Crystal record: Cs2Ge2Cl3Br3 (P4mm)

Cs2Ge2Cl3Br3 was built from Cs2Sn2Cl3Br3 (P4mm; itself made from CsPbBr3 by substitution) by replacing Sn by Ge.

How was it computed?
The geometry is from PBEsol (VASP, 500 eV cutoff) under symmetry constraints. Single-point runs followed with the hybrid HSE06@PBE (GPAW). Values from the machine-learned potential PET-OMat-S follow a separate relaxation.

Computing times, on virtual CPUs of a shared server
Method | k-points | One run
PBEsol (VASP) | 4×4×2 | not given
HSE06@PBE (GPAW) | 3×3×1 | 90 s on 2 CPUs
PET-OMat-S | n/a | under 1 s on 1 CPU
One run is the wall time to compute the 10-atom cell from scratch, at fixed geometry with those k-points, plus any analysis of its bands, orbitals and charges, which differs between methods.

A machine-learned potential finds that this structure, once disturbed, distorts and gains at least 21 meV per atom. The formation energy's elemental references include the Br2 molecule.

Where are the atoms?
The crystal is tetragonal (P4mm). Its primitive cell in extended XYZ format, in Å:
10
Lattice="0 -3.8056 3.8056 0 3.8056 3.8056 -10.8601 0 0" pbc="T T T"
Cl -2.673 -1.903 1.903
Cl -2.673 1.903 1.903
Cl -10.745 0 3.806
Br -8.181 -1.903 1.903
Br -8.181 1.903 1.903
Br -5.291 0 3.806
Ge -2.755 0 3.806
Ge -8.35 0 3.806
Cs -0.113 0 0
Cs -5.337 0 0

What is known of its stability?
At 0 K, PET-OMat-S finds it unstable, with imaginary vibration at the zone centre (down to 159i cm⁻¹).

What does the calculation predict?
Property | Method and value
Band gap (eV) | PBEsol gives 0.47, HSE06@PBE gives 1.03
Formation energy (eV/atom) | PBEsol gives −1.307, PET-OMat-S gives −1.374
Volume per atom (Å³) | PBEsol gives 31.46, PET-OMat-S gives 34.29
Harmonic-mean electron mass (m_e) | PBEsol gives 0.118

In PBEsol the gap is direct; the valence edge is mainly Br p and Ge s; the conduction edge is mainly Ge p. mBJ in the program VASP has no result, as it failed a test of convergence.